Co5NiSn6 (Cmmm)

This crystal was derived from Co5NiAl6 (Cmmm) by replacing Al by Sn.

Method
The geometry is from r2SCAN (VASP, 450 eV cutoff) under symmetry constraints. Values from PBEsol (VASP) and the machine-learned potential PET-OMat-S follow a separate relaxation.

Computing times, on virtual CPUs of a shared Intel Xeon server
Method | k-points | One run
r2SCAN (VASP) | 9×9×6 | not given
PBEsol (VASP) | 9×9×6 | not given
PET-OMat-S | n/a | under 1 s on 1 CPU
PBEsol+DMFT (w2dynamics) | 8×6×8 | 20 min on 16 CPUs
One run is the wall time to compute the 12-atom cell from scratch, at fixed geometry with those k-points, plus any analysis of its bands, orbitals and charges, which differs between methods. DMFT's k-points and times are for primitive cells, which can have fewer atoms, and one run covers its bands and all the iterations of its loop.

A machine-learned potential finds that this structure, once disturbed, distorts and gains at least 72 meV per atom. r2SCAN tends to overstate a metal's moments. The density of states is a broadened average over interpolated bands, and can be 20% or more from the value at the Fermi level itself. The spins were started parallel, and another order may lie lower.

Structure
The crystal is orthorhombic (Cmmm). Its primitive cell in extended XYZ format, in Å:
12
Lattice="2.2201 -6.6871 0 2.2201 6.6871 0 0 0 6.2246" pbc="T T T"
Sn 2.22 0 1.576
Sn 2.22 0 4.649
Sn 2.22 -4.463 1.566
Sn 2.22 4.463 4.659
Sn 2.22 4.463 1.566
Sn 2.22 -4.463 4.659
Co 0 0 0
Co 2.22 -2.22 0
Co 2.22 2.22 0
Co 2.22 -2.273 3.112
Co 2.22 2.273 3.112
Ni 0 0 3.112

Properties
Property | Method and value
Formation energy (eV/atom) | r2SCAN gives 0.250, PBEsol gives 0.055, PET-OMat-S gives 0.123
Spin moment per atom (μB) | r2SCAN gives 0.34, PBEsol gives 0.18
Volume per atom (Å³) | r2SCAN gives 15.40, PBEsol gives 14.99, PET-OMat-S gives 15.74
Bulk modulus (GPa) | PET-OMat-S gives 112
Density of states within 0.4 eV of E_F (states/eV per atom) | r2SCAN gives 0.50, PBEsol gives 0.77

It has no band gap in r2SCAN, and the states at the Fermi level are mainly Co d. Dynamical mean-field theory (PBEsol+DMFT in w2dynamics; U = 7.3 eV and J = 0.88 eV on Co d; U = 8.5 eV and J = 0.93 eV on Ni d) describes the paramagnet at 600 K. Such results depend on U and J. The paramagnet is a Fermi liquid. It has a mass enhancement of 1.6 and no large unscreened d moment.

Stability
At 0 K, PET-OMat-S finds it unstable, with imaginary vibration at the zone centre (down to 26i cm⁻¹). In r2SCAN it is unstable against its elements.